Crystal record: Hf2TaSi9C12 (P31m)

This crystal was modelled from TiSi3C4 (P3m1; itself made from SiC by substitution) by replacing Ti by Ta, then replacing 66.7% of the Ta by Hf in an ordered pattern.

Method
The geometry is from PBE (VASP, 520 eV cutoff) under symmetry constraints. Values from the machine-learned potential PET-OMat-S follow a separate relaxation.

Computing times, on virtual CPUs of a shared server
Method | k-points | One run
PBE (VASP) | 6×6×3 | 3.7 min on 2 CPUs
PET-OMat-S | n/a | under 1 s on 1 CPU
One run is the wall time to compute the 24-atom cell from scratch, at fixed geometry with those k-points, plus any analysis of its bands, orbitals and charges, which differs between methods.

The density of states is a broadened average over interpolated bands, and can be 20% or more from the value at the Fermi level itself. The orbitals' densities at the program's own Fermi level add up to more than the PBE density of states. Two such values in three are over 10% too low, and some by half. The formation energy's elemental references include diamond-cubic C.

Properties
Property | Method and value
Formation energy (eV/atom) | PBE gives −0.107, PET-OMat-S gives −0.101
Volume per atom (Å³) | PBE gives 11.70, PET-OMat-S gives 11.74
Bulk modulus (GPa) | PET-OMat-S gives 184
Density of states within 0.4 eV of E_F (states/eV per atom) | PBE gives 0.16

It has no band gap in PBE, and the states at the Fermi level are mainly Hf d and Ta d.

Stability
At 0 K, PET-OMat-S finds no imaginary vibration at the zone centre.

Structure
{"space_group": "P31m (No. 157)", "abc_angstrom": [5.505, 5.505, 10.698], "angles": [90, 90, 120], "sites": [["C", "2b", 0.3333, 0.6667, 0.7259], ["C", "1a", 0, 0, 0.7327], ["C", "3c", 0, 0.334, 0.2579], ["C", "3c", 0, 0.6679, 0.4937], ["C", "3c", 0, 0.677, 0.0251], ["Si", "3c", 0, 0.3338, 0.4373], ["Si", "3c", 0, 0.6662, 0.6736], ["Si", "3c", 0, 0.6673, 0.2016], ["Hf", "2b", 0.3333, 0.6667, 0.933], ["Ta", "1a", 0, 0, 0.9383]]}